Relaxed structures: Pt2Si

Films of Pt2Si with (100) faces were cut to different thicknesses. Each has the bulk's composition, and bare surfaces. The in-plane lattice was held at the bulk's, and all atoms relaxed.

The (100) surface of Pt2Si (I4/mmm), 11.8 Å film, relaxed in PBEsol (VASP):
18
Lattice="5.9433 0 0 0 3.93 0 0 0 22.825" pbc="T T F"
Si 2.972 1.965 6.437
Pt 1.595 0 6.552
Pt 4.349 0 6.552
Si 0 0 8.388
Pt 1.471 1.965 8.479
Pt 4.473 1.965 8.479
Pt 1.478 0 10.424
Pt 4.465 0 10.424
Si 2.972 1.965 10.42
Si 0 0 12.405
Pt 1.493 1.965 12.401
Pt 4.45 1.965 12.401
Pt 1.501 0 14.346
Pt 4.442 0 14.346
Si 2.972 1.965 14.437
Pt 1.377 1.965 16.273
Pt 4.566 1.965 16.273
Si 0 0 16.388
